Sn4CdHg3Se8 (R3m)

This crystal was modelled from SnHgSe2 (R3m; itself made from InSe by substitution) by replacing 25% of the Hg by Cd in an ordered pattern.

HSE06+D3: hybrid DFT (VASP), gave the structure
r2SCAN+D3(BJ): meta-GGA DFT (VASP), relaxed for itself
PET-MAD-S 1.6+D3(BJ): machine-learned potential, relaxed for itself

Computing times, on virtual CPUs of a shared Intel Xeon server
Method | k-points | One run
HSE06+D3 (VASP) | 2×2×2 | 5.3 min on 16 CPUs
r2SCAN+D3(BJ) (VASP) | 4×4×4 | 2.8 min on 8 CPUs
SCAN0 (VASP) | 2×2×2 | 4.9 min on 16 CPUs
PET-MAD-S 1.6+D3(BJ) | n/a | under 1 s on 1 CPU
One run is the wall time to compute the 16-atom cell from scratch, at fixed geometry with those k-points, plus any analysis of its bands, orbitals and charges, which differs between methods. Semilocal runs correct the energies, forces and stresses of HSE06+D3 (VASP) for a coarse k-mesh, and a single run's time leaves them out.

Spin-orbit coupling is left out of the properties listed below, though the crystal holds Hg. HSE06+D3 (VASP): In tests on layered crystals, this functional mostly had a layer's own lattice within 1%, but put the layers 2 to 3% too far apart. The HSE06+D3 k-mesh is coarse, which can put its gap about 0.05 eV off.

data_Sn4CdHg3Se8
_symmetry_space_group_name_H-M 'R3m'
_symmetry_Int_Tables_number 160
_cell_length_a 8.382
_cell_length_b 8.382
_cell_length_c 24.334
_cell_angle_alpha 90
_cell_angle_beta 90
_cell_angle_gamma 120
loop_
_atom_site_label
_atom_site_fract_x
_atom_site_fract_y
_atom_site_fract_z
Se1 0.5003 0.0007 0.1228
Se2 0 0 0.123
Se3 0.001 0.5005 0.3318
Se4 0 0 0.3318
Sn1 0 0 0.611
Sn2 0.3333 0.1667 0.2776
Cd1 0 0 0.4899
Hg1 0.3333 0.1667 0.1595

Property | HSE06+D3 | r2SCAN+D3(BJ) | PET-MAD-S 1.6+D3(BJ)
Band gap (eV) | 0.92 | 0.54 | n/a
Formation energy (eV/atom) | n/a | −0.249 | −0.268
Volume per atom (Å³) | 30.84 | 30.11 | 29.75
Harmonic-mean electron mass (m_e) | n/a | 0.460 | n/a

In HSE06+D3 the gap is nearly direct in this ordered cell; the conduction edge is mainly Se p and Sn p. SCAN0 typically makes a semiconductor's gap 0.7 eV too wide. The hybrid SCAN0 in the program VASP disagrees on the band gap, giving 1.58 eV. BEEF-vdW in the program VASP disagrees on the volume per atom, giving 34.86 Å³.

At 0 K, PET-MAD-S 1.6+D3(BJ) finds a vibration that is very soft or unstable.